Orthorhombic GaAl7Sb4As4 from first principles

GaAl7Sb4As4 was derived from InAl7As8 (Pmm2; itself made from AlAs by substitution) by replacing In by Ga, then replacing 50% of the As by Sb in an ordered pattern.

HSE06: hybrid DFT (VASP), gave the structure
r2SCAN: meta-GGA DFT (VASP), relaxed for itself
SevenNet-l3i5: machine-learned potential, relaxed for itself

Computing times, on virtual CPUs of a shared Intel Xeon server
Method | k-points | One run
HSE06 (VASP) | 5×2×2 | not given
r2SCAN (VASP) | 6×3×2 | not given
rSCAN (GPAW) | 6×3×2 | 10 min on 8 CPUs
TASK (GPAW) | 6×3×2 | 5.7 min on 6 CPUs
r2SCAN50 (VASP) | 3×2×1 | not given
SevenNet-l3i5 | n/a | under 1 s on 1 CPU
One run is the wall time to compute the 16-atom cell from scratch, at fixed geometry with those k-points, plus any analysis of its bands, orbitals and charges, which differs between methods. Semilocal runs correct the energies, forces and stresses of HSE06 (VASP) for a coarse k-mesh, and a single run's time leaves them out.

Spin-orbit coupling is left out of the properties listed below, though the crystal holds Sb. The HSE06 k-mesh is coarse, which can put its gap about 0.05 eV off.

Orthorhombic, Pmm2 (No. 25), with a = 4.185 Å, b = 8.371 Å, c = 11.855 Å
Al 2g (0, 0.250, 0.0096), 1d (1/2, 1/2, 0.2402), 2g (0, 0.250, 0.5093), 1d (1/2, 1/2, 0.7406), 1c (1/2, 0, 0.7404)
As 2h (1/2, 0.250, 0.1248), 2h (1/2, 1/4, 0.6249)
Sb 1b (0, 1/2, 0.3747), 1b (0, 1/2, 0.8753), 1a (0, 0, 0.8748), 1a (0, 0, 0.3750)
Ga 1c (1/2, 0, 0.2419)

Its HSE06 energy of mixing from GaAl7As8 and GaAl7Sb8 in the Pmm2 structure is +38 meV/atom.

Property | Method and value
Band gap (eV) | HSE06 gives 1.27, r2SCAN gives 0.96
Formation energy (eV/atom) | HSE06 gives −0.412, r2SCAN gives −0.390, SevenNet-l3i5 gives −0.292
Volume per atom (Å³) | HSE06 gives 25.95, r2SCAN gives 26.04, SevenNet-l3i5 gives 27.15
Harmonic-mean electron mass (m_e) | r2SCAN gives 0.151

In HSE06 the gap is direct; the valence edge is mainly Sb p and As p. r2SCAN50 typically makes a semiconductor's gap 2.2 eV too wide. The hybrid r2SCAN50 in the program VASP disagrees on the band gap, giving 3.26 eV. PBEsol in the program VASP disagrees on the band gap, giving 0.53 eV.